Relaxed structures from a DFT study of Ir on Si's site in SiC (F-43m)

They can include metastable forms and reference structures, such as a clean host or a free molecule. Learned potentials proposed many of the starting structures, and made any amorphous part.

A periodic cell (C36IrSi35, charge -1), relaxed in r2SCAN:
72
Lattice="0 -4.3567 8.7134 8.7134 0 4.3567 -4.3567 8.7134 0" pbc="T T T"
Ir -4.353 8.71 0.002
C 1.238 1.145 1.141
C -1.095 3.26 1.091
Si 2.224 -0.006 2.182
Si 0.014 2.176 2.171
Si -2.183 4.356 2.181
Si -0.002 6.524 2.18
C 1.098 -1.086 3.258
C -1.087 1.09 3.256
C 3.286 1.096 3.288
C 1.099 3.275 3.266
C -1.094 5.439 3.269
C 3.256 5.464 3.274
C 1.06 7.616 3.266
Si 0.002 0.003 4.346
Si 0.003 4.346 4.348
Si 4.357 0.002 4.37
Si -2.171 2.181 4.352
Si 2.185 2.183 4.357
Si 6.496 2.191 4.367
Si 4.349 4.381 4.357
Si -2.183 6.532 4.357
Si 2.137 6.533 4.353
C 3.266 -1.094 5.447
C 1.095 1.087 5.438
C -1.073 3.259 5.425
C 3.264 3.282 5.448
C 1.077 5.425 5.444
C 5.451 5.455 5.448
C 5.42 1.103 5.459
C -3.265 5.439 5.451
C 3.127 7.577 5.502
Si -0.006 -2.185 6.537
Si 4.369 -2.175 6.532
Si 2.176 -0.005 6.533
Si 6.5 0.019 6.541
Si 0.003 2.17 6.531
Si 4.342 2.188 6.541
Si -2.141 4.361 6.525
Si 2.172 4.358 6.537
Si 4.351 6.54 6.537
C 1.101 -1.108 7.624
C 5.429 -1.081 7.64
C -1.066 1.06 7.624
C 3.258 1.09 7.626
C -3.124 3.209 7.567
C 1.089 3.257 7.623
C 5.439 3.268 7.63
C -1.064 5.447 7.609
C 3.261 5.44 7.634
Si 2.223 -2.179 8.703
Si 6.526 -2.173 8.712
Si 0.011 -0.023 8.713
Si 4.357 0.012 8.719
Si -2.136 2.166 8.718
Si 2.174 2.172 8.719
Si 0 4.355 8.701
Si 4.351 4.355 8.725
C 5.429 -3.263 9.782
C 3.281 -1.065 9.806
C 7.623 -1.083 9.791
C 1.088 1.077 9.805
C 5.457 1.093 9.796
C -1.062 3.255 9.804
C 3.257 3.264 9.814
Si 4.358 -2.168 10.892
Si 2.188 0.006 10.891
Si 6.538 0.003 10.893
Si 4.364 2.179 10.895
Si 2.135 4.35 10.889
C 7.479 -3.214 11.931
C 5.43 -1.057 11.982

A periodic cell (C36IrSi35, charge -1, atomic moments summing to 1.1 μB), relaxed in r2SCAN:
72
Lattice="0 -4.3567 8.7134 8.7134 0 4.3567 -4.3567 8.7134 0" pbc="T T T"
C 1.202 1.194 1.145
C -1.092 3.277 1.094
Si 2.2 0.001 2.178
Si 0.007 2.196 2.174
Si -2.18 4.357 2.184
Si 0 6.532 2.181
C -1.086 1.094 3.249
C 1.093 -1.092 3.257
C 3.282 1.095 3.28
C 1.094 3.281 3.275
C -1.092 5.444 3.271
C 3.254 5.446 3.27
C 1.077 7.619 3.271
Si 0.002 0.008 4.337
Si 4.363 0.005 4.364
Si -2.174 2.176 4.352
Si 2.182 2.186 4.355
Si 6.511 2.209 4.363
Si -0.003 4.351 4.357
Si 4.346 4.374 4.358
Si -2.182 6.535 4.359
Si 2.15 6.513 4.357
C 3.269 -1.089 5.446
C 1.094 1.089 5.435
C -1.081 3.258 5.431
C 3.265 3.275 5.449
C 1.067 5.423 5.448
C 5.437 1.101 5.452
C -3.267 5.444 5.453
C 5.449 5.436 5.454
C 3.162 7.522 5.507
Si 0 -2.162 6.534
Si 2.181 0.005 6.531
Si 6.521 0.001 6.53
Si 0.001 2.169 6.531
Si 4.353 2.186 6.539
Si -2.167 4.351 6.536
Si 2.172 4.356 6.54
Si 0.003 6.532 6.533
Si 4.351 6.517 6.539
C 1.104 -1.085 7.618
C 5.431 -1.09 7.631
C -1.064 1.061 7.623
C 3.266 1.094 7.625
C -3.161 3.161 7.567
C 1.086 3.258 7.626
C 5.444 3.267 7.632
C -1.08 5.443 7.617
C 3.264 5.428 7.645
Ir 0.008 -4.35 8.714
Si 2.206 -2.162 8.701
Si 6.532 -2.176 8.712
Si 0.013 -0.013 8.713
Si 4.362 0.007 8.712
Si -2.155 2.148 8.72
Si 2.178 2.176 8.721
Si -0.005 4.354 8.707
Si 4.354 4.35 8.733
C 5.43 -3.264 9.789
C 3.285 -1.066 9.8
C 7.626 -1.075 9.779
C 1.09 1.083 9.806
C 5.453 1.085 9.786
C -1.08 3.256 9.802
C 3.263 3.26 9.821
Si 4.358 -2.165 10.891
Si 2.184 0 10.891
Si 6.539 0.002 10.888
Si 4.359 2.156 10.894
Si 2.156 4.363 10.896
C 7.518 -3.158 11.923
C 5.425 -1.058 11.98

A periodic cell (C36IrSi35, charge +1), relaxed in r2SCAN:
72
Lattice="0 -4.3567 8.7134 8.7134 0 4.3567 -4.3567 8.7134 0" pbc="T T T"
C 1.147 1.149 1.147
C -1.096 3.264 1.085
Si 2.204 -0.021 2.203
Si -0.02 2.202 2.201
Si -2.185 4.348 2.182
Si -0.006 6.52 2.172
C 1.087 -1.096 3.266
C -1.098 1.087 3.262
C 3.272 1.09 3.274
C 1.09 3.272 3.272
C -1.096 5.438 3.263
C 3.258 5.436 3.261
C 1.078 7.615 3.261
Si -0.003 0.002 4.347
Si 2.143 6.5 4.332
Si 4.354 -0.005 4.358
Si 2.175 2.177 4.358
Si 6.498 2.205 4.369
Si -0.007 4.35 4.351
Si 4.344 4.355 4.354
Si -2.177 6.53 4.352
C 3.264 -1.095 5.44
C 1.085 1.084 5.436
C 5.436 1.088 5.444
C -1.09 3.252 5.43
C 3.261 3.267 5.442
C -3.273 5.439 5.434
C 1.076 5.434 5.445
C 5.441 5.434 5.445
C 3.205 7.563 5.498
Si 0.012 -2.154 6.497
Si 2.176 0 6.523
Si -0.001 2.17 6.526
Si 4.343 2.178 6.533
Si 2.169 4.346 6.531
Si -2.159 4.367 6.499
Si -0.007 6.531 6.526
Si 6.5 0.014 6.556
Si 4.37 6.499 6.562
C 1.087 -1.093 7.613
C 5.428 -1.102 7.623
C -1.085 1.071 7.612
C 3.259 1.083 7.616
C -3.217 3.203 7.563
C 1.078 3.259 7.618
C 5.437 3.259 7.621
C -1.097 5.441 7.614
C 3.254 5.428 7.63
Si 2.2 -2.156 8.69
Si 6.524 -2.185 8.706
Si 0 -0.01 8.708
Si 4.346 -0.004 8.704
Si -2.155 2.14 8.727
Si 2.166 2.167 8.7
Si 6.525 2.175 8.708
Si -0.012 4.347 8.7
Si 4.35 4.343 8.711
C 5.425 -3.27 9.787
C 3.27 -1.084 9.8
C 7.611 -1.084 9.782
C 1.083 1.079 9.796
C 5.44 1.078 9.788
C -1.094 3.256 9.799
C 3.255 3.254 9.793
Si 4.349 -2.18 10.886
Si 2.17 -0.008 10.884
Si 6.528 -0.003 10.882
Si 4.328 2.142 10.858
Si 2.141 4.331 10.857
C 7.556 -3.213 11.913
C 5.43 -1.081 11.97
Ir 4.354 4.355 13.066

A periodic cell (C36IrSi35, charge +3, atomic moments summing to 1.4 μB), relaxed in r2SCAN:
72
Lattice="0 -4.3567 8.7134 8.7134 0 4.3567 -4.3567 8.7134 0" pbc="T T T"
Ir 0.003 0 0.005
C 1.121 1.135 1.125
C -1.088 3.275 1.092
Si 2.219 -0.033 2.216
Si -0.032 2.212 2.215
Si 2.172 4.348 2.175
Si -2.181 4.356 2.192
Si 0.003 6.52 2.177
C 1.094 -1.088 3.274
C -1.092 1.091 3.274
C 3.272 1.098 3.271
C 1.095 3.27 3.275
C -1.083 5.448 3.271
C 3.265 5.436 3.265
C 1.086 7.627 3.266
Si 2.143 6.495 4.322
Si 0.005 0.006 4.36
Si 4.356 -0.002 4.361
Si 2.182 2.178 4.364
Si 6.495 2.215 4.391
Si -0.002 4.352 4.353
Si 4.352 4.353 4.363
Si -2.164 6.538 4.358
C 3.273 -1.085 5.445
C 1.091 1.091 5.443
C 5.437 1.094 5.446
C -1.083 3.256 5.44
C 3.268 3.272 5.444
C -3.264 5.447 5.437
C 5.447 5.439 5.45
C 1.092 5.445 5.454
C 3.239 7.59 5.485
Si 4.359 -2.173 6.527
Si 0.036 -2.139 6.494
Si 2.188 0.011 6.526
Si 0.008 2.173 6.534
Si 4.349 2.187 6.541
Si 2.181 4.347 6.538
Si -2.145 4.387 6.497
Si 6.494 0.035 6.57
Si 4.391 6.5 6.576
C 1.093 -1.077 7.62
C 5.438 -1.093 7.629
C -1.086 1.084 7.617
C 3.268 1.094 7.624
C -3.24 3.23 7.593
C 1.087 3.267 7.622
C 5.444 3.271 7.628
C -1.083 5.448 7.621
C 3.261 5.444 7.629
Si 6.535 -2.179 8.713
Si 2.215 -2.141 8.678
Si 0.004 -0.001 8.716
Si 4.347 0.003 8.71
Si -2.141 2.136 8.749
Si 2.168 2.17 8.704
Si 6.525 2.183 8.715
Si 0.003 4.351 8.705
Si 4.359 4.352 8.712
C 5.44 -3.258 9.799
C 3.273 -1.084 9.808
C 7.62 -1.083 9.794
C 1.089 1.087 9.803
C 5.45 1.089 9.805
C -1.082 3.268 9.802
C 3.264 3.268 9.795
Si 4.356 -2.179 10.893
Si 6.535 -0.003 10.891
Si 4.317 2.139 10.856
Si 2.139 4.324 10.852
C 7.605 -3.228 11.945
C 5.442 -1.085 11.975

A periodic cell (C36IrSi35, charge -3), relaxed in r2SCAN:
72
Lattice="0 -4.3567 8.7134 8.7134 0 4.3567 -4.3567 8.7134 0" pbc="T T T"
C 1.231 1.219 1.143
C -1.094 3.285 1.096
Si 0.015 2.186 2.15
Si 2.189 0.005 2.152
Si -2.18 4.357 2.184
Si -0.001 6.535 2.183
C -1.082 1.097 3.244
C 1.094 -1.092 3.253
C 3.277 1.092 3.281
C 1.091 3.282 3.275
C -1.093 5.444 3.274
C 3.248 5.441 3.268
C 1.067 7.619 3.273
Si 0 0.005 4.333
Si 4.359 0.006 4.366
Si -2.172 2.172 4.353
Si 2.18 2.188 4.35
Si 6.517 2.208 4.365
Si -0.006 4.347 4.36
Si 4.343 4.379 4.357
Si -2.188 6.535 4.36
Si 2.155 6.519 4.356
C 3.267 -1.09 5.448
C 1.093 1.09 5.431
C -1.086 3.259 5.433
C 1.061 5.418 5.44
C 5.43 1.104 5.452
C 3.263 3.276 5.45
C -3.268 5.443 5.46
C 5.452 5.43 5.454
C 3.139 7.498 5.497
Si 2.176 0.005 6.532
Si 6.537 -0.002 6.502
Si -0.004 2.167 6.532
Si 4.352 2.187 6.54
Si 2.172 4.362 6.537
Si 0.008 6.529 6.532
Si 4.346 6.53 6.513
Si -0.007 -2.172 6.558
Si -2.181 4.344 6.566
C 1.111 -1.082 7.618
C 5.436 -1.086 7.627
C -1.058 1.052 7.626
C 3.264 1.094 7.626
C -3.139 3.131 7.574
C 1.089 3.256 7.624
C 5.444 3.267 7.635
C -1.071 5.444 7.619
C 3.268 5.433 7.644
Ir 0.005 -4.34 8.713
Si 2.204 -2.17 8.702
Si 6.533 -2.176 8.711
Si 0.016 -0.016 8.712
Si 4.37 0.011 8.71
Si -2.158 2.149 8.716
Si 2.179 2.176 8.725
Si -0.002 4.354 8.706
Si 4.354 4.354 8.737
C 5.434 -3.268 9.789
C 3.293 -1.061 9.798
C 7.626 -1.079 9.777
C 1.092 1.08 9.809
C 5.452 1.088 9.781
C -1.07 3.251 9.8
C 3.262 3.259 9.824
Si 4.357 -2.164 10.89
Si 2.188 -0.004 10.891
Si 6.537 0.002 10.891
Si 4.366 2.166 10.917
Si 2.167 4.367 10.92
C 7.488 -3.135 11.929
C 5.418 -1.052 11.982

A periodic cell (C36IrSi35, charge -3, atomic moments summing to 1.1 μB), relaxed in r2SCAN:
72
Lattice="0 -4.3567 8.7134 8.7134 0 4.3567 -4.3567 8.7134 0" pbc="T T T"
Ir 0.004 0.009 0.008
C -1.09 3.27 1.094
C 1.227 1.19 1.191
Si 2.194 0.005 2.176
Si 0.015 2.171 2.167
Si -2.178 4.357 2.176
Si 0 6.533 2.18
C 1.099 -1.09 3.269
C -1.085 1.098 3.263
C 3.29 1.092 3.292
C 1.095 3.286 3.276
C -1.09 5.443 3.268
C 3.254 5.452 3.27
C 1.073 7.619 3.268
Si 0.001 0.008 4.341
Si 4.369 0.005 4.369
Si -2.172 2.175 4.36
Si 2.184 2.187 4.352
Si 6.531 2.181 4.353
Si 0.002 4.353 4.356
Si 4.35 4.38 4.356
Si -2.183 6.533 4.357
Si 2.168 6.539 4.365
C 3.271 -1.093 5.447
C 1.096 1.09 5.436
C -1.076 3.267 5.427
C -3.265 5.442 5.441
C 1.07 5.428 5.445
C 5.439 1.099 5.457
C 3.265 3.279 5.452
C 5.448 5.444 5.454
C 3.14 7.524 5.548
Si -0.007 -2.19 6.541
Si 2.176 -0.002 6.533
Si 6.536 0.004 6.531
Si -0.005 2.171 6.529
Si 4.355 2.183 6.536
Si -2.179 4.352 6.542
Si 2.173 4.364 6.54
Si 0.008 6.533 6.539
Si 4.347 6.542 6.534
C -3.145 3.163 7.525
C 1.102 -1.095 7.617
C 5.428 -1.082 7.636
C -1.067 1.062 7.624
C 3.263 1.091 7.621
C 1.084 3.258 7.621
C 5.446 3.266 7.63
C -1.08 5.443 7.613
C 3.268 5.429 7.644
Si 2.189 -2.189 8.713
Si 6.528 -2.176 8.712
Si 0.01 -0.015 8.71
Si 4.359 0.006 8.716
Si -2.171 2.174 8.707
Si 2.175 2.174 8.715
Si -0.012 4.358 8.702
Si 4.353 4.351 8.728
C 5.423 -3.27 9.781
C 3.279 -1.065 9.802
C 7.627 -1.076 9.78
C 1.089 1.081 9.804
C 5.445 1.082 9.785
C -1.075 3.256 9.803
C 3.257 3.256 9.805
Si 4.356 -2.171 10.891
Si 2.187 0.004 10.895
Si 6.536 0.003 10.888
Si 4.363 2.179 10.901
Si 2.165 4.361 10.896
C 7.494 -3.17 11.879
C 5.43 -1.059 11.983

A periodic cell (C36IrSi35, charge -2, atomic moments summing to 0.5 μB), relaxed in r2SCAN:
72
Lattice="0 -4.3567 8.7134 8.7134 0 4.3567 -4.3567 8.7134 0" pbc="T T T"
C -1.091 3.269 1.096
C 1.196 1.185 1.191
Si 2.186 -0.001 2.185
Si 0.009 2.18 2.178
Si -2.179 4.355 2.183
Si 2.182 4.355 2.183
Si -0.004 6.53 2.182
C 1.092 -1.093 3.274
C -1.087 1.096 3.264
C 3.284 1.088 3.288
C 1.091 3.285 3.283
C -1.093 5.443 3.274
C 3.252 5.447 3.273
C 1.075 7.619 3.272
Si 0 0.009 4.345
Si 4.364 0.003 4.369
Si -2.175 2.176 4.36
Si 2.181 2.184 4.355
Si 6.525 2.19 4.359
Si 0.001 4.354 4.364
Si 4.346 4.373 4.358
Si -2.185 6.532 4.362
Si 2.166 6.533 4.366
C 3.266 -1.092 5.45
C 1.092 1.091 5.441
C -1.08 3.263 5.435
C -3.271 5.442 5.446
C 5.44 1.095 5.455
C 3.264 3.273 5.452
C 1.069 5.43 5.455
C 5.442 5.437 5.456
C 3.173 7.538 5.53
Si -0.007 -2.18 6.537
Si 4.356 -2.182 6.542
Si 2.175 0 6.536
Si 6.533 0.002 6.535
Si -0.004 2.17 6.535
Si 4.354 2.182 6.539
Si -2.186 4.35 6.54
Si 2.174 4.357 6.544
Si 4.35 6.533 6.541
C -3.171 3.157 7.536
C 1.096 -1.093 7.621
C 5.431 -1.089 7.634
C -1.072 1.064 7.627
C 3.264 1.088 7.625
C 1.084 3.256 7.627
C 5.442 3.266 7.632
C -1.09 5.438 7.621
C 3.266 5.43 7.644
Ir 0.016 -4.332 8.699
Si 2.182 -2.182 8.715
Si 6.529 -2.179 8.717
Si 0.006 -0.017 8.713
Si 4.361 0.002 8.716
Si -2.173 2.162 8.716
Si 2.176 2.171 8.72
Si -0.013 4.352 8.708
Si 4.35 4.35 8.73
C 5.422 -3.272 9.785
C 3.28 -1.071 9.803
C 7.626 -1.075 9.782
C 1.086 1.081 9.806
C 5.447 1.078 9.788
C -1.086 3.257 9.805
C 3.26 3.256 9.808
Si 4.355 -2.175 10.893
Si 6.534 -0.001 10.889
Si 4.355 2.167 10.896
Si 2.164 4.355 10.893
C 7.511 -3.176 11.892
C 5.425 -1.065 11.984

A periodic cell (C36IrSi35, charge -2, atomic moments summing to 1.6 μB), relaxed in r2SCAN:
72
Lattice="0 -4.3567 8.7134 8.7134 0 4.3567 -4.3567 8.7134 0" pbc="T T T"
Ir 0.007 0.006 0.005
C -1.089 3.272 1.094
C 1.203 1.196 1.196
Si 2.189 0.005 2.183
Si 0.012 2.184 2.18
Si -2.177 4.357 2.177
Si 2.184 4.359 2.184
Si 0.001 6.535 2.179
C 1.098 -1.091 3.272
C -1.086 1.1 3.264
C 3.291 1.091 3.289
C 1.095 3.289 3.282
C -1.089 5.445 3.268
C 3.257 5.45 3.27
C 1.083 7.621 3.268
Si 0.001 0.009 4.34
Si 4.372 0.004 4.366
Si -2.174 2.175 4.359
Si 2.184 2.187 4.354
Si 6.534 2.188 4.351
Si 0.002 4.356 4.359
Si 4.35 4.375 4.358
Si -2.18 6.535 4.358
Si 2.171 6.533 4.367
C 3.273 -1.09 5.446
C 1.095 1.09 5.437
C -1.076 3.264 5.428
C -3.264 5.444 5.44
C 1.07 5.431 5.45
C 5.447 1.097 5.454
C 3.267 3.276 5.453
C 5.447 5.442 5.455
C 3.163 7.523 5.552
Si -0.005 -2.175 6.526
Si 4.359 -2.18 6.539
Si 2.179 -0.001 6.532
Si 6.535 0 6.539
Si -0.004 2.172 6.529
Si 4.358 2.183 6.536
Si -2.179 4.348 6.531
Si 2.174 4.361 6.542
Si 4.351 6.532 6.545
C -3.165 3.16 7.52
C 1.1 -1.092 7.616
C 5.427 -1.087 7.633
C -1.07 1.064 7.623
C 3.265 1.091 7.62
C 1.082 3.259 7.622
C 5.447 3.267 7.63
C -1.091 5.442 7.615
C 3.268 5.425 7.647
Si 2.186 -2.178 8.716
Si 6.529 -2.177 8.712
Si 0.009 -0.015 8.71
Si 4.358 0.001 8.713
Si -2.174 2.17 8.708
Si 2.176 2.175 8.714
Si 4.354 4.348 8.729
Si -0.015 4.355 8.704
C 5.422 -3.27 9.784
C 3.279 -1.067 9.804
C 7.626 -1.072 9.776
C 1.09 1.082 9.803
C 5.444 1.078 9.782
C -1.084 3.258 9.804
C 3.259 3.254 9.803
Si 4.357 -2.17 10.891
Si 6.535 0.001 10.884
Si 4.36 2.169 10.889
Si 2.169 4.362 10.887
C 7.517 -3.164 11.874
C 5.428 -1.063 11.982

A periodic cell (C36IrSi35, atomic moments summing to 0.5 μB), relaxed in r2SCAN:
72
Lattice="0 -4.3567 8.7134 8.7134 0 4.3567 -4.3567 8.7134 0" pbc="T T T"
Ir -4.351 8.708 0.001
C 1.198 1.15 1.145
C -1.092 3.264 1.091
Si 2.217 -0.01 2.195
Si 0 2.188 2.187
Si -2.18 4.356 2.183
Si 0.001 6.525 2.178
C 1.095 -1.09 3.263
C -1.091 1.091 3.262
C 3.283 1.096 3.284
C 1.097 3.276 3.269
C -1.091 5.442 3.268
C 3.26 5.457 3.27
C 1.072 7.618 3.267
Si 0.002 0.005 4.348
Si 0.003 4.351 4.35
Si 2.141 6.52 4.349
Si 4.359 0.002 4.367
Si -2.175 2.182 4.355
Si 2.183 2.184 4.359
Si 6.499 2.199 4.371
Si 4.349 4.375 4.359
Si -2.177 6.533 4.357
C 3.268 -1.092 5.446
C 1.095 1.087 5.439
C -1.074 3.26 5.427
C 3.266 3.278 5.447
C -3.265 5.442 5.446
C 1.078 5.432 5.448
C 5.45 5.45 5.449
C 5.428 1.099 5.456
C 3.16 7.574 5.507
Si 0.005 -2.169 6.522
Si 4.363 -2.174 6.533
Si 2.18 0 6.532
Si 0.005 2.173 6.53
Si 4.345 2.187 6.541
Si -2.144 4.365 6.514
Si 2.173 4.355 6.536
Si 6.501 0.018 6.552
Si 4.359 6.523 6.551
C 1.099 -1.1 7.622
C 5.429 -1.086 7.638
C -1.068 1.066 7.62
C 3.262 1.09 7.625
C -3.156 3.208 7.563
C 1.088 3.261 7.623
C 5.442 3.268 7.628
C -1.075 5.446 7.613
C 3.26 5.436 7.636
Si 2.216 -2.166 8.701
Si 6.528 -2.175 8.713
Si 0.01 -0.016 8.714
Si 4.355 0.008 8.717
Si -2.14 2.156 8.722
Si 2.175 2.174 8.714
Si -0.002 4.354 8.704
Si 4.354 4.353 8.723
C 5.429 -3.263 9.789
C 3.279 -1.071 9.807
C 7.622 -1.081 9.789
C 1.09 1.081 9.803
C 5.453 1.089 9.795
C -1.073 3.259 9.804
C 3.26 3.264 9.809
Si 4.357 -2.169 10.894
Si 2.183 0.003 10.892
Si 6.538 0.003 10.89
Si 4.354 2.166 10.879
Si 2.141 4.347 10.877
C 7.518 -3.209 11.928
C 5.432 -1.063 11.981

A periodic cell (C36IrSi35, charge +2, atomic moments summing to 0.7 μB), relaxed in r2SCAN:
72
Lattice="0 -4.3567 8.7134 8.7134 0 4.3567 -4.3567 8.7134 0" pbc="T T T"
C 1.137 1.116 1.133
C -1.097 3.265 1.089
Si 2.205 -0.036 2.212
Si -0.033 2.199 2.203
Si -2.189 4.347 2.186
Si 2.167 4.341 2.169
Si -0.007 6.511 2.174
C 1.08 -1.099 3.271
C -1.102 1.086 3.271
C 3.269 1.084 3.273
C 1.09 3.261 3.27
C -1.096 5.437 3.266
C 3.258 5.427 3.261
C 1.075 7.611 3.263
Si -0.01 4.344 4.347
Si 2.141 6.491 4.324
Si -0.006 -0.001 4.355
Si 4.352 -0.009 4.359
Si 2.175 2.168 4.359
Si 6.497 2.203 4.38
Si 4.344 4.346 4.359
Si -2.178 6.53 4.355
Ir 4.352 8.708 4.354
C 3.263 -1.095 5.443
C 1.082 1.082 5.439
C 5.43 1.088 5.446
C -1.089 3.253 5.435
C 3.258 3.262 5.441
C -3.278 5.443 5.435
C 1.082 5.435 5.449
C 5.435 5.43 5.447
C 3.208 7.588 5.489
Si 0.015 -2.153 6.502
Si 2.176 0.001 6.524
Si -0.002 2.167 6.53
Si 4.339 2.179 6.538
Si 2.17 4.34 6.534
Si -2.161 4.375 6.495
Si -0.008 6.533 6.526
Si 6.491 0.021 6.564
Si 4.373 6.497 6.564
C 1.082 -1.089 7.615
C 5.425 -1.1 7.631
C -1.093 1.075 7.616
C 3.258 1.084 7.62
C -3.225 3.23 7.582
C 1.077 3.257 7.619
C 5.435 3.262 7.625
C -1.096 5.441 7.615
C 3.249 5.434 7.626
Si 2.195 -2.155 8.681
Si 6.521 -2.188 8.711
Si -0.004 -0.01 8.713
Si 4.337 -0.006 8.706
Si -2.158 2.133 8.74
Si 2.164 2.164 8.702
Si 6.519 2.179 8.712
Si -0.011 4.343 8.701
Si 4.348 4.346 8.711
C 5.423 -3.274 9.79
C 3.266 -1.094 9.805
C 7.607 -1.091 9.791
C 1.082 1.077 9.798
C 5.441 1.083 9.802
C -1.093 3.254 9.799
C 3.255 3.256 9.792
Si 4.349 -2.19 10.89
Si 6.526 -0.009 10.89
Si 4.315 2.14 10.86
Si 2.135 4.322 10.854
C 7.561 -3.242 11.928
C 5.431 -1.091 11.972

A periodic cell (C72IrSi71, charge -1, atomic moments summing to 1 μB), relaxed in r2SCAN:
144
Lattice="-8.7134 -6.535 6.535 -8.7134 -6.535 -6.535 8.7134 -6.535 6.535" pbc="T T T"
Ir -8.716 -6.536 -6.525
C -9.863 -7.72 -5.346
Si -6.537 -6.538 -4.347
C -7.625 -7.63 -3.257
C -5.436 -5.443 -3.255
Si -4.356 -10.886 -2.179
Si -10.891 -8.719 -2.176
Si -6.536 -8.713 -2.174
Si -8.714 -6.536 -2.178
Si -4.356 -6.533 -2.174
C -11.985 -9.805 -1.087
C -7.621 -9.81 -1.086
C -3.283 -9.784 -1.091
C -9.801 -7.629 -1.088
C -5.45 -7.619 -1.087
C -3.266 -5.447 -1.087
Si -10.897 -10.895 0.001
Si -6.529 -10.896 0
Si -2.179 -10.877 -0.003
Si -8.713 -8.72 0
Si -4.361 -8.706 -0.002
Si -0.002 -8.711 0
Si -6.54 -6.535 -0.001
Si -2.175 -6.535 -0.001
Si -4.362 -4.363 0
Si 0 -4.357 0
Si -2.183 -2.2 0
C -11.988 -11.982 1.089
C -7.621 -11.989 1.082
C -3.262 -11.98 1.088
C -9.805 -9.809 1.087
C -5.442 -9.804 1.087
C -1.092 -9.789 1.091
C -7.626 -7.628 1.087
C -3.266 -7.621 1.086
C 1.086 -7.623 1.093
C -5.449 -5.449 1.087
C -1.089 -5.446 1.092
C -3.281 -3.283 1.094
C 1.091 -3.282 1.093
C 1.148 -11.888 1.187
Si -4.356 -15.25 2.182
Si -10.898 -13.071 2.176
Si -6.528 -13.071 2.175
Si -2.18 -13.068 2.191
Si -13.072 -10.89 2.18
Si -8.711 -10.905 2.167
Si -4.352 -10.895 2.175
Si -0.011 -10.872 2.194
Si -10.891 -8.714 2.176
Si -6.534 -8.719 2.174
Si -2.179 -8.709 2.177
Si 2.176 -8.711 2.183
Si -8.715 -6.536 2.177
Si -4.354 -6.537 2.172
Si -0.002 -6.534 2.182
Si -2.178 -4.359 2.184
Si 2.178 -4.361 2.178
Si 0.008 -2.202 2.197
C -9.802 -16.314 3.246
C -7.623 -9.828 3.243
C -11.986 -14.157 3.266
C -7.621 -14.156 3.262
C -3.28 -14.163 3.283
C -9.805 -11.985 3.262
C -5.441 -11.984 3.266
C -1.091 -11.977 3.279
C -11.979 -9.803 3.268
C -3.265 -9.803 3.267
C 1.086 -9.78 3.288
C -9.803 -7.628 3.258
C -5.435 -7.628 3.253
C -1.093 -7.62 3.273
C 3.271 -7.623 3.269
C -3.273 -5.448 3.269
C 1.091 -5.45 3.273
C -1.088 -3.292 3.291
C 3.264 -3.267 3.267
Si -8.713 -8.736 4.335
Si -6.538 -6.539 4.341
Si -10.894 -15.246 4.352
Si -6.536 -15.245 4.357
Si -8.713 -13.071 4.352
Si -4.36 -13.073 4.363
Si -10.891 -10.896 4.355
Si -6.533 -10.895 4.353
Si -2.179 -10.893 4.361
Si 2.176 -10.887 4.357
Si -4.359 -8.719 4.355
Si 0 -8.702 4.367
Si 4.362 -8.711 4.358
Si -2.185 -6.535 4.36
Si 2.183 -6.535 4.359
Si -4.363 -4.359 4.359
Si -0.001 -4.369 4.369
C -9.871 -18.413 5.349
C -7.557 -7.727 5.35
C -7.627 -16.326 5.44
C -9.802 -14.157 5.442
C -7.626 -11.982 5.443
C -3.264 -11.986 5.449
C 1.086 -11.978 5.447
C -9.803 -9.814 5.44
C -5.431 -9.822 5.444
C -1.092 -9.797 5.449
C 3.27 -9.801 5.446
C -3.276 -7.625 5.446
C 5.455 -7.625 5.444
C -5.454 -5.447 5.444
C 3.274 -5.448 5.445
C -5.45 -14.158 5.451
C 1.091 -7.619 5.451
C -1.093 -5.454 5.453
Si -6.533 -17.408 6.532
Si -4.353 -15.243 6.536
Si -6.54 -13.07 6.536
Si -2.175 -13.072 6.534
Si -4.353 -10.899 6.534
Si -0.002 -10.888 6.535
Si -6.537 -8.73 6.532
Si -2.184 -8.711 6.535
Si 2.182 -8.711 6.534
Si -4.368 -6.536 6.536
Si 0 -6.537 6.535
Si 4.369 -6.535 6.535
C -5.436 -16.325 7.627
C -3.265 -14.157 7.623
C -5.449 -11.985 7.621
C -1.09 -11.979 7.623
C -3.272 -9.801 7.623
C 1.09 -9.797 7.62
C -5.453 -7.627 7.622
C -1.093 -7.619 7.618
C 3.275 -7.625 7.622
Si -4.36 -13.069 8.708
Si -2.179 -10.886 8.71
Si 2.177 -10.892 8.709
Si -4.363 -8.71 8.71
Si -0.002 -8.702 8.702
C -3.281 -11.976 9.787
C 1.088 -11.978 9.79
C 3.264 -9.804 9.803
Si -2.179 -13.064 10.875
Si 0.001 -10.872 10.87
